Relaxed structures: PtSe2

Shear strain was applied to PtSe2 between [1-100] and [0001]. The strain is the decrease of the right angle between them, in hundredths of a radian. Only the atoms relaxed in the strained cells.

PtSe2 (P-3m1), +0.75% shear strain between [1-100] and [0001], relaxed in PBE+D3(BJ) (VASP):
{"group": "C2/m", "cell": {"a": 6.533, "b": 3.772, "c": 4.817, "beta": 90.43}, "sites": [["Pt", "2a", 0, 0, 0], ["Se", "4i", 0.1679, 0.5, 0.2658]]}

PtSe2 (P-3m1), +1.5% shear strain between [1-100] and [0001], relaxed in PBE+D3(BJ) (VASP):
{"group": "C2/m", "cell": {"a": 6.533, "b": 3.772, "c": 4.817, "beta": 90.86}, "sites": [["Pt", "2a", 0, 0, 0], ["Se", "4i", 0.169, 0.5, 0.2657]]}

PtSe2 (P-3m1), +2.25% shear strain between [1-100] and [0001], relaxed in PBE+D3(BJ) (VASP):
{"group": "C2/m", "cell": {"a": 6.533, "b": 3.772, "c": 4.818, "beta": 91.29}, "sites": [["Pt", "2a", 0, 0, 0], ["Se", "4i", 0.1702, 0.5, 0.2657]]}
